TaNbMo2As8 (Cm)

This crystal was derived from TaNbW2As8 (Cm; itself made from TaAs2 by substitution) by replacing W by Mo.

r2SCAN: meta-GGA DFT (VASP), gave the structure
PBEsol: plane-wave DFT (VASP), relaxed for itself
PET-OMAD-S: machine-learned potential, relaxed for itself

Computing times, on virtual CPUs of a shared server
Method | k-points | One run
r2SCAN (VASP) | 9×9×3 | not given
r2SCAN (GPAW) | 9×9×3 | 8.4 min on 8 CPUs
PBEsol (VASP) | 9×9×3 | not given
SCAN (VASP) | 9×9×3 | not given
PET-OMAD-S | n/a | under 1 s on 1 CPU
One run is the wall time to compute the 12-atom cell from scratch, at fixed geometry with those k-points, plus any analysis of its bands, orbitals and charges, which differs between methods.

The density of states is a broadened average over interpolated bands, and can be 20% or more from the value at the Fermi level itself.

Method | Formation energy (eV/atom) | Volume per atom (Å³) | Bulk modulus (GPa) | Density of states within 0.4 eV of E_F (states/eV per atom)
r2SCAN | −0.422 | 17.56 | n/a | 0.30
PBEsol | −0.428 | 17.15 | n/a | 0.32
PET-OMAD-S | −0.435 | 17.14 | 137 | n/a

It has no band gap in r2SCAN.

At 0 K, PET-OMAD-S finds no imaginary vibration in a supercell of 24 atoms.

data_TaNbMo2As8
_symmetry_space_group_name_H-M 'Cm'
_symmetry_Int_Tables_number 8
_cell_length_a 13.637
_cell_length_b 3.374
_cell_length_c 9.222
_cell_angle_alpha 90
_cell_angle_beta 96.64
_cell_angle_gamma 90
loop_
_atom_site_label
_atom_site_fract_x
_atom_site_fract_y
_atom_site_fract_z
As1 0.2659 0 0.1194
As2 0.2362 0 0.3767
As3 0.4458 0 0.856
As4 0.0517 0 0.6524
As5 0.7643 0 0.6236
As6 0.7342 0 0.8806
As7 0.9479 0 0.3479
As8 0.5542 0 0.1437
Nb1 0.5988 0 0.4414
Ta1 0.4012 0 0.5588
Mo1 0.1004 0 0.9462
Mo2 0.8995 0 0.0534